Trigonal SrPbO3 from first principles

SrPbO3 was modelled from BaSnO3 (R-3) by replacing Sn by Pb, then replacing Ba by Sr.

How was it computed?
r2SCAN: meta-GGA DFT, gave the structure
HSE06: hybrid DFT, relaxed for itself
PBEsol: plane-wave DFT, relaxed for itself

Computing times, on virtual CPUs of a shared Intel Xeon server
Method | k-points | One run
r2SCAN | 6×6×6 | 65 s on 1 CPU
PBEsol | 6×6×6 | 35 s on 1 CPU
r2SCAN+rVV10 | 6×6×6 | 44 s on 1 CPU
HSE06 | 3×3×3 | 31 s on 1 CPU
HISS+SOC | 3×3×3 | 2.2 min on 2 CPUs
One run is the wall time to compute the 10-atom cell from scratch, at fixed geometry with those k-points, plus any analysis of its bands, orbitals and charges, which differs between methods. Semilocal runs correct the energies, forces and stresses of HSE06 and HISS+SOC for a coarse k-mesh, and a single run's time leaves them out.

Spin-orbit coupling is left out of the properties listed below, though the crystal holds Pb. The HSE06 k-mesh is coarse, which can put its gap about 0.05 eV off.

Where are the atoms?
The crystal is trigonal (R-3). Its primitive cell in fractional coordinates:
a, b, c = 6.366, 6.366, 6.366 Å; α, β, γ = 54.57°, 54.57°, 54.57°
O 0.4733 0.7006 0.055
O 0.5267 0.2994 0.945
O 0.7006 0.055 0.4733
O 0.2994 0.945 0.5267
O 0.055 0.4733 0.7006
O 0.945 0.5267 0.2994
Pb 0.6533 0.6533 0.6533
Pb 0.3467 0.3467 0.3467
Sr 0.8649 0.8649 0.8649
Sr 0.1351 0.1351 0.1351

What does the calculation predict?
Band gap (eV): r2SCAN gives 1.89, HSE06 gives 2.86, PBEsol gives 1.47
Formation energy (eV/atom): r2SCAN gives −1.911, HSE06 gives −1.697, PBEsol gives −1.791
Volume per atom (Å³): r2SCAN gives 15.93, HSE06 gives 15.77, PBEsol gives 15.79
Mean static permittivity: r2SCAN gives 12.3, PBEsol gives 13.1
Bulk modulus (GPa): PBEsol gives 102

In r2SCAN the gap is indirect; the valence edge is mainly O p. The hybrid HISS+SOC in a DFT program disagrees on the band gap, giving 3.70 eV.

What has been measured?
A sample of this composition has been made, with a cell that fits Pnma (Ksepko et al., 2023).

What is known of its stability?
At 0 K, r2SCAN finds no imaginary vibration at the zone centre.